Relaxed structures: Zn2SiGeAs4

In Zn2SiGeAs4, one Si atom in 4 was replaced by Al or In. All runs used one cell of 32 atoms, in which the atoms and the lattice relaxed.

Al substituting for Si in Zn2SiGeAs4 (I-4), 1 in 4, relaxed in r2SCAN:
{"group": "I-4", "cell": {"a": 7.958, "c": 22.347}, "sites": [["Al", "2b", 0, 0, 0.5], ["As", "8g", 0, 0.2444, 0.0609], ["As", "8g", 0, 0.2522, 0.8092], ["As", "8g", 0.0005, 0.2583, 0.3125], ["As", "8g", 0.0012, 0.7514, 0.5636], ["Ge", "8g", 0.246, 0.2498, 0.8747], ["Si", "2a", 0, 0, 0], ["Si", "2c", 0, 0.5, 0.25], ["Si", "2d", 0, 0.5, 0.75], ["Zn", "4e", 0, 0, 0.2532], ["Zn", "4f", 0, 0.5, 0.5017], ["Zn", "8g", 0.246, 0.7495, 0.8747]]}

Al substituting for Si in Zn2SiGeAs4 (I-4), 1 in 4, relaxed in PBE:
{"group": "I-4", "cell": {"a": 8.056, "c": 22.614}, "sites": [["Al", "2b", 0, 0, 0.5], ["As", "8g", 0.0003, 0.7415, 0.3124], ["As", "8g", 0.0004, 0.7476, 0.809], ["As", "8g", 0.0005, 0.2444, 0.0607], ["As", "8g", 0.0007, 0.7518, 0.5634], ["Ge", "8g", 0.2461, 0.2498, 0.8747], ["Si", "2a", 0, 0, 0], ["Si", "2c", 0, 0.5, 0.25], ["Si", "2d", 0, 0.5, 0.75], ["Zn", "4e", 0, 0, 0.2533], ["Zn", "4f", 0, 0.5, 0.5019], ["Zn", "8g", 0.2456, 0.7494, 0.8748]]}

In substituting for Si in Zn2SiGeAs4 (I-4), 1 in 4, relaxed in r2SCAN:
{"group": "I-4", "cell": {"a": 7.983, "c": 22.516}, "sites": [["As", "8g", 0, 0.2492, 0.8072], ["As", "8g", 0.0001, 0.7388, 0.5682], ["As", "8g", 0.0004, 0.7566, 0.061], ["As", "8g", 0.0015, 0.2601, 0.3129], ["Ge", "8g", 0.2428, 0.247, 0.8734], ["In", "2b", 0, 0, 0.5], ["Si", "2a", 0, 0, 0], ["Si", "2c", 0, 0.5, 0.25], ["Si", "2d", 0, 0.5, 0.75], ["Zn", "4e", 0, 0, 0.2557], ["Zn", "4f", 0, 0.5, 0.5006], ["Zn", "8g", 0.2439, 0.754, 0.873]]}

In substituting for Si in Zn2SiGeAs4 (I-4), 1 in 4, relaxed in PBE:
{"group": "I-4", "cell": {"a": 8.083, "c": 22.792}, "sites": [["As", "8g", 0.0001, 0.2433, 0.0608], ["As", "8g", 0.0003, 0.7507, 0.807], ["As", "8g", 0.0005, 0.2612, 0.5681], ["As", "8g", 0.0007, 0.2603, 0.3128], ["Ge", "8g", 0.2428, 0.247, 0.8734], ["In", "2b", 0, 0, 0.5], ["Si", "2a", 0, 0, 0], ["Si", "2c", 0, 0.5, 0.25], ["Si", "2d", 0, 0.5, 0.75], ["Zn", "4e", 0, 0, 0.2559], ["Zn", "4f", 0, 0.5, 0.5007], ["Zn", "8g", 0.2434, 0.7541, 0.873]]}
